Relaxed structures: W2S3Te

Biaxial strain was applied to W2S3Te in the (010) plane. Positive strain is tensile. Indices refer to the conventional cell of the ordered crystal (Imm2). The atoms and the rest of the lattice relaxed, so that the only stress is the imposed one.

W2S3Te (Imm2), -1.2% biaxial strain in the (010) plane, relaxed in PBE+D3(BJ) (VASP):
{"group": "Imm2", "cell": {"a": 3.196, "b": 25.943, "c": 5.494}, "sites": [["S", "4d", 0, 0.0601, 0.6679], ["S", "4d", 0, 0.191, 0.3323], ["S", "4d", 0, 0.4395, 0.6701], ["Te", "4d", 0, 0.3267, 0.3302], ["W", "2a", 0, 0, 0.3345], ["W", "2b", 0, 0.5, 0.3358], ["W", "4d", 0, 0.2503, 0.6644]]}

W2S3Te (Imm2), +1.2% biaxial strain in the (010) plane, relaxed in PBE+D3(BJ) (VASP):
{"group": "Imm2", "cell": {"a": 3.274, "b": 25.71, "c": 5.627}, "sites": [["S", "4d", 0, 0.0601, 0.3298], ["S", "4d", 0, 0.3082, 0.6677], ["S", "4d", 0, 0.4403, 0.332], ["Te", "4d", 0, 0.1739, 0.6701], ["W", "2a", 0, 0, 0.6641], ["W", "2b", 0, 0.5, 0.6653], ["W", "4d", 0, 0.2497, 0.3356]]}

W2S3Te (Imm2), +2.4% biaxial strain in the (010) plane, relaxed in PBE+D3(BJ) (VASP):
{"group": "Imm2", "cell": {"a": 3.313, "b": 25.595, "c": 5.694}, "sites": [["S", "4d", 0, 0.0598, 0.6699], ["S", "4d", 0, 0.3079, 0.3326], ["S", "4d", 0, 0.4405, 0.6678], ["Te", "4d", 0, 0.1741, 0.33], ["W", "2a", 0, 0, 0.3356], ["W", "2b", 0, 0.5, 0.3345], ["W", "4d", 0, 0.2497, 0.6647]]}

W2S3Te (Imm2), +2.4% biaxial strain in the (010) plane, other dimensions held, relaxed in PBE+D3(BJ) (VASP):
{"group": "Imm2", "cell": {"a": 3.313, "b": 25.816, "c": 5.694}, "sites": [["S", "4d", 0, 0.0593, 0.67], ["S", "4d", 0, 0.3074, 0.3322], ["S", "4d", 0, 0.441, 0.6682], ["Te", "4d", 0, 0.1746, 0.3299], ["W", "2a", 0, 0, 0.3359], ["W", "2b", 0, 0.5, 0.3348], ["W", "4d", 0, 0.2498, 0.6644]]}
